BaAg2AlSe4 (I-42m)

BaAg2AlSe4 was derived from BaAg2InSe4 (I-42m) by replacing In by Al.

Our DFT code relaxed the cell in r2SCAN, with our DFT code's soft PAW datasets, plane waves to 500 eV, Gaussian smearing of 0.1 eV. A copy was also relaxed with the hybrid HSE06 (our DFT code), PBEsol (our DFT code) and the machine-learned potential PET-OMAD-S.

Computing times, on virtual CPUs of a shared AMD EPYC server
Method | k-points | One run
r2SCAN (our DFT code) | 7×7×7 | 83 s on 1 CPU
r2SCAN (VASP) | 7×7×7 | not given
PBEsol (our DFT code) | 7×7×7 | 60 s on 1 CPU
r2SCAN+SOC (our DFT code) | 7×7×7 | 1.9 min on 2 CPUs
MS0 (VASP) | 7×7×7 | not given
HSE06 (our DFT code) | 6×6×6 | 60 s on 8 CPUs
PET-OMAD-S | n/a | under 1 s on 1 CPU
One run is the wall time to compute the 8-atom cell from scratch, at fixed geometry with those k-points, plus any analysis of its bands, orbitals and charges, which differs between methods.

HSE06 tends to make a metal's bands too wide and its moments too large, so a GGA is often nearer to measurement. The density of states is a broadened average over interpolated bands, and can be 20% or more from the value at the Fermi level itself.

{"space_group": "I-42m (No. 121)", "abc_angstrom": [7.129, 7.129, 8.2], "angles": [90, 90, 90], "sites": [["Se", "8i", 0.1958, 0.1958, 0.3357], ["Ag", "4d", 0, 0.5, 0.25], ["Al", "2b", 0, 0, 0.5], ["Ba", "2a", 0, 0, 0]]}

Property | Method and value
Formation energy (eV/atom) | r2SCAN gives −1.013, HSE06 gives −0.971, PBEsol gives −0.835, PET-OMAD-S gives −0.820
Volume per atom (Å³) | r2SCAN gives 26.05, HSE06 gives 26.15, PBEsol gives 24.99, PET-OMAD-S gives 25.10
Density of states at E_F (states/eV per atom) | r2SCAN gives 0.38, HSE06 gives 0.32, PBEsol gives 0.36
Highest phonon at Γ (cm⁻¹) | HSE06 gives 352, PBEsol gives 344, PET-OMAD-S gives 339

It has no band gap in r2SCAN, and the states at the Fermi level are mainly Se p and Ag d. It has none in HSE06 either.

At 0 K, PBEsol finds a vibration that is very soft or unstable, though HSE06 finds no imaginary vibration at the zone centre.